Computed properties of CaCo2ZrO6 (P4/mmm)

This crystal was modelled from BaCo2ZrO6 (P4/mmm; itself made from NdCoO3 by substitution) by replacing Ba by Ca.

PBEsol: plane-wave DFT (VASP), gave the structure
PBE+U: plane-wave DFT (GPAW; U = 3.3 eV on Co 3d), at the PBEsol geometry
SevenNet-0: machine-learned potential, relaxed for itself

Computing times, on virtual CPUs of a shared server
Method | k-points | One run
PBEsol (VASP) | 9×9×5 | not given
PBE+U (GPAW) | 9×9×5 | 3.6 min on 2 CPUs
SevenNet-0 | n/a | under 1 s on 1 CPU
One run is the wall time to compute the 10-atom cell from scratch, at fixed geometry with those k-points, plus any analysis of its bands, orbitals and charges, which differs between methods.

A machine-learned potential finds that this structure, once disturbed, distorts and gains at least 250 meV per atom. The density of states is a broadened average over interpolated bands, and can be 20% or more from the value at the Fermi level itself. The orbitals' densities at the program's own Fermi level add up to more than the PBEsol density of states. Two such values in three are over 10% too low, and some by half. The properties listed below are for a state with no moment on Co.

The crystal is tetragonal (P4/mmm). Its primitive cell in extended XYZ format, in Å:
10
Lattice="3.6046 0 0 0 3.6046 0 0 0 7.4988" pbc="T T T"
O 1.802 1.802 0
O 0 1.802 1.553
O 1.802 0 1.553
O 1.802 1.802 3.749
O 0 1.802 5.945
O 1.802 0 5.945
Co 1.802 1.802 1.886
Co 1.802 1.802 5.613
Zr 0 0 0
Ca 0 0 3.749

At 0 K, SevenNet-0 finds it unstable, with imaginary vibration at the zone centre (down to 238i cm⁻¹).

Property | Method and value
Band gap (eV) | PBEsol gives 0.00, PBE+U gives 1.06
Formation energy (eV/atom) | PBEsol gives −1.989
Volume per atom (Å³) | PBEsol gives 9.74, SevenNet-0 gives 10.41
Density of states at E_F (states/eV per atom) | PBEsol gives 0.42

It has no band gap in PBEsol, and the states at the Fermi level are mainly Co d.